Crystal record: ZrIrP (Pnma)

The starting structure is a calculated one, made by putting other elements into a structure from the Materials Project or the Crystallography Open Database and relaxing it with the learned potential PET-OMat.

How was it computed?
r2SCAN: meta-GGA DFT (our DFT code), gave the structure
HSE06: hybrid DFT (our DFT code), at the r2SCAN geometry
PBEsol: plane-wave DFT (our DFT code), relaxed for itself
PET-OMat-S: machine-learned potential, relaxed for itself

Computing times, on virtual CPUs of a shared AMD EPYC server
Method | k-points | One run
r2SCAN (our DFT code) | 5×8×4 | 68 s on 1 CPU
r2SCAN (VASP) | 5×8×4 | not given
PBEsol (our DFT code) | 5×8×4 | 45 s on 1 CPU
r2SCAN+SOC (our DFT code) | 5×8×4 | 1.7 min on 2 CPUs
HSE06 (our DFT code) | 5×8×4 | 1.7 min on 6 CPUs
HISS (our DFT code) | 5×8×4 | 77 s on 6 CPUs
PET-OMat-S | n/a | under 1 s on 1 CPU
One run is the wall time to compute the 12-atom cell from scratch, at fixed geometry with those k-points, plus any analysis of its bands, orbitals and charges, which differs between methods.

The formation energy's elemental references include orthorhombic P. HSE06 tends to make a metal's bands too wide and its moments too large, so a GGA is often nearer to measurement. The density of states is a broadened average over interpolated bands, and can be 20% or more from the value at the Fermi level itself.

What does the calculation predict?
Property | r2SCAN | HSE06 | PBEsol | PET-OMat-S
Formation energy (eV/atom) | −1.264 | n/a | −1.258 | −1.177
Volume per atom (Å³) | 15.37 | n/a | 15.09 | 15.56
Bulk modulus (GPa) | n/a | n/a | 239 | 212
Density of states within 0.4 eV of E_F (states/eV per atom) | 0.22 | 0.15 | 0.24 | n/a
Shear modulus (GPa) | n/a | n/a | 117 | 93
Debye temperature from elasticity (K) | n/a | n/a | 429 | 384

It has no band gap in r2SCAN, and the states at the Fermi level are mainly Zr d and Ir d. It has none in HSE06 or HISS either.

What is known of its stability?
At 0 K, PBEsol finds no imaginary vibration at the zone centre.

Where are the atoms?
The crystal is orthorhombic (Pnma). Its primitive cell in extended XYZ format, in Å:
12
Lattice="6.5289 0 0 0 3.8292 0 0 0 7.379" pbc="T T T"
P 4.975 0.957 2.786
P 1.554 2.872 4.593
P 4.818 2.872 6.476
P 1.711 0.957 0.903
Zr 3.428 0.957 5
Zr 3.101 2.872 2.379
Zr 6.365 2.872 1.31
Zr 0.163 0.957 6.069
Ir 4.203 0.957 0.471
Ir 2.326 2.872 6.908
Ir 5.591 2.872 4.161
Ir 0.938 0.957 3.218